BeCd2ZnSe4 (Pmm2)

BeCd2ZnSe4 was derived from BeCd2HgTe4 (Pmm2; itself made from CdTe by substitution) by replacing Te by Se, then replacing Hg by Zn.

We optimised the atoms and lattice with plane-wave PBEsol in VASP, keeping the symmetry. We then ran the hybrid HSE06@PBE (GPAW) on the result. For comparison we relaxed it with the machine-learned potential PET-OMat-S.

Computing times, on virtual CPUs of a shared server
Method | k-points | One run
PBEsol (VASP) | 6×3×4 | not given
HSE06@PBE (GPAW) | 3×2×2 | 57 s on 2 CPUs
PET-OMat-S | n/a | under 1 s on 1 CPU
One run is the wall time to compute the 8-atom cell from scratch, at fixed geometry with those k-points, plus any analysis of its bands, orbitals and charges, which differs between methods.

Property | Method and value
Band gap (eV) | PBEsol gives 1.08, HSE06@PBE gives 2.09
Formation energy (eV/atom) | PBEsol gives −0.602, PET-OMat-S gives −0.644
Volume per atom (Å³) | PBEsol gives 23.57, PET-OMat-S gives 24.76
Bulk modulus (GPa) | PET-OMat-S gives 52
Harmonic-mean electron mass (m_e) | PBEsol gives 0.108
Harmonic-mean hole mass (m_e) | PBEsol gives 0.23

In PBEsol the gap is direct; the valence edge is mainly Se p; the conduction edge is mainly Se s and Cd s.

At 0 K, PET-OMat-S finds no imaginary vibration in a supercell of 32 atoms.

data_BeCd2ZnSe4
_symmetry_space_group_name_H-M 'Pmm2'
_symmetry_Int_Tables_number 25
_cell_length_a 4.01
_cell_length_b 8.024
_cell_length_c 5.859
_cell_angle_alpha 90
_cell_angle_beta 90
_cell_angle_gamma 90
loop_
_atom_site_label
_atom_site_fract_x
_atom_site_fract_y
_atom_site_fract_z
Be1 0 0 0.9951
Cd1 0.5 0.2363 0.4996
Se1 0.5 0 0.1918
Se2 0 0.2347 0.7863
Se3 0.5 0.5 0.2384
Zn1 0 0.5 0.0029

Be has 4 Se at 2.25 to 2.31 Å; Zn has 4 Se at 2.43 to 2.48 Å; Cd has 4 Se at 2.61 to 2.62 Å.